Relaxed structures: Ru3GeSi2

One point defect at a time was put into Ru3GeSi2: Ru-on-Si antisite; Ru vacancy (14-fold site). The perfect cell has 24 atoms. Its lattice was held, and the atoms relaxed.

Ru3GeSi2 (P4/mmm), relaxed in PBEsol (Quantum ESPRESSO):
{"group": "P4/mmm", "cell": {"a": 2.937, "c": 8.841}, "sites": [["Ge", "1c", 0.5, 0.5, 0], ["Ru", "1b", 0, 0, 0.5], ["Ru", "2g", 0, 0, 0.1743], ["Si", "2h", 0.5, 0.5, 0.3357]]}

A neutral Ru-on-Si antisite in Ru3GeSi2 (P4/mmm), 24-atom cell, relaxed in r2SCAN (VASP):
{"group": "I4mm", "cell": {"a": 5.89, "c": 17.74}, "sites": [["Ge", "2a", 0, 0, 0.2536], ["Ge", "2a", 0, 0, 0.7468], ["Ge", "4b", 0, 0.5, 0.2494], ["Ru", "2a", 0, 0, 0.4187], ["Ru", "8c", 0.2438, 0.2438, 0.0012], ["Ru", "8c", 0.2444, 0.2444, 0.8362], ["Ru", "8c", 0.2498, 0.2498, 0.1624], ["Si", "2a", 0, 0, 0.0851], ["Si", "2a", 0, 0, 0.5788], ["Si", "2a", 0, 0, 0.918], ["Si", "4b", 0, 0.5, 0.0825], ["Si", "4b", 0, 0.5, 0.418]]}

A neutral Ru-on-Si antisite in Ru3GeSi2 (P4/mmm), 24-atom cell, relaxed in PBEsol (Quantum ESPRESSO):
{"group": "I4mm", "cell": {"a": 5.874, "c": 17.683}, "sites": [["Ge", "2a", 0, 0, 0.2533], ["Ge", "2a", 0, 0, 0.7468], ["Ge", "4b", 0, 0.5, 0.2494], ["Ru", "2a", 0, 0, 0.4187], ["Ru", "8c", 0.244, 0.244, 0.001], ["Ru", "8c", 0.2448, 0.2448, 0.8363], ["Ru", "8c", 0.2498, 0.2498, 0.1625], ["Si", "2a", 0, 0, 0.0853], ["Si", "2a", 0, 0, 0.5789], ["Si", "2a", 0, 0, 0.918], ["Si", "4b", 0, 0.5, 0.0826], ["Si", "4b", 0, 0.5, 0.4179]]}

A neutral Ru vacancy (14-fold site) in Ru3GeSi2 (P4/mmm), 24-atom cell, relaxed in r2SCAN (VASP):
{"group": "I4mm", "cell": {"a": 5.89, "c": 17.74}, "sites": [["Ge", "8c", 0.2441, 0.2441, 0.4985], ["Ru", "2a", 0, 0, 0.0866], ["Ru", "2a", 0, 0, 0.252], ["Ru", "2a", 0, 0, 0.5895], ["Ru", "2a", 0, 0, 0.7519], ["Ru", "2a", 0, 0, 0.9136], ["Ru", "4b", 0, 0.5, 0.0869], ["Ru", "4b", 0, 0.5, 0.2497], ["Ru", "4b", 0, 0.5, 0.4113], ["Si", "8c", 0.2466, 0.2466, 0.3329], ["Si", "8c", 0.2499, 0.2499, 0.1679]]}

A neutral Ru vacancy (14-fold site) in Ru3GeSi2 (P4/mmm), 24-atom cell, relaxed in PBEsol (Quantum ESPRESSO):
{"group": "I4mm", "cell": {"a": 5.874, "c": 17.683}, "sites": [["Ge", "8c", 0.2442, 0.2442, 0.4985], ["Ru", "2a", 0, 0, 0.0865], ["Ru", "2a", 0, 0, 0.2519], ["Ru", "2a", 0, 0, 0.5892], ["Ru", "2a", 0, 0, 0.7518], ["Ru", "2a", 0, 0, 0.9138], ["Ru", "4b", 0, 0.5, 0.0867], ["Ru", "4b", 0, 0.5, 0.2499], ["Ru", "4b", 0, 0.5, 0.4116], ["Si", "8c", 0.2464, 0.2464, 0.3331], ["Si", "8c", 0.2499, 0.2499, 0.1678]]}
